Relaxed structures: Cu2CdSnSe4

In Cu2CdSnSe4, one Sn atom in 4 was replaced by V, In or Sb. All runs used one cell of 32 atoms, in which the atoms and the lattice relaxed.

V substituting for Sn in Cu2CdSnSe4 (I-42m), 1 in 4, spin-polarized, relaxed in PBEsol (GPAW):
{"group": "I-4m2", "cell": {"a": 8.175, "c": 22.584}, "sites": [["Cd", "4e", 0, 0, 0.2536], ["Cd", "4f", 0, 0.5, 0.5026], ["Cu", "16j", 0.2454, 0.2473, 0.877], ["Se", "8i", 0, 0.2279, 0.9353], ["Se", "8i", 0, 0.2481, 0.4296], ["Se", "8i", 0, 0.2502, 0.1801], ["Se", "8i", 0, 0.2579, 0.6764], ["Sn", "2b", 0, 0, 0.5], ["Sn", "2c", 0, 0.5, 0.25], ["Sn", "2d", 0, 0.5, 0.75], ["V", "2a", 0, 0, 0]]}

In substituting for Sn in Cu2CdSnSe4 (I-42m), 1 in 4, relaxed in PBEsol (GPAW):
{"group": "I-4m2", "cell": {"a": 8.176, "c": 22.985}, "sites": [["Cd", "4e", 0, 0, 0.2477], ["Cd", "4f", 0, 0.5, 0.5018], ["Cu", "16j", 0.2481, 0.2507, 0.6247], ["In", "2a", 0, 0, 0], ["Se", "8i", 0, 0.2468, 0.9292], ["Se", "8i", 0, 0.2471, 0.4296], ["Se", "8i", 0, 0.2509, 0.6805], ["Se", "8i", 0, 0.2556, 0.1782], ["Sn", "2b", 0, 0, 0.5], ["Sn", "2c", 0, 0.5, 0.25], ["Sn", "2d", 0, 0.5, 0.75]]}

Sb substituting for Sn in Cu2CdSnSe4 (I-42m), 1 in 4, relaxed in PBEsol (GPAW):
{"group": "I-4m2", "cell": {"a": 8.234, "c": 22.848}, "sites": [["Cd", "4e", 0, 0, 0.2487], ["Cd", "4f", 0, 0.5, 0.5], ["Cu", "16j", 0.2489, 0.2492, 0.6254], ["Sb", "2a", 0, 0, 0], ["Se", "8i", 0, 0.2463, 0.4293], ["Se", "8i", 0, 0.2523, 0.6802], ["Se", "8i", 0, 0.2529, 0.9268], ["Se", "8i", 0, 0.2551, 0.179], ["Sn", "2b", 0, 0, 0.5], ["Sn", "2c", 0, 0.5, 0.25], ["Sn", "2d", 0, 0.5, 0.75]]}
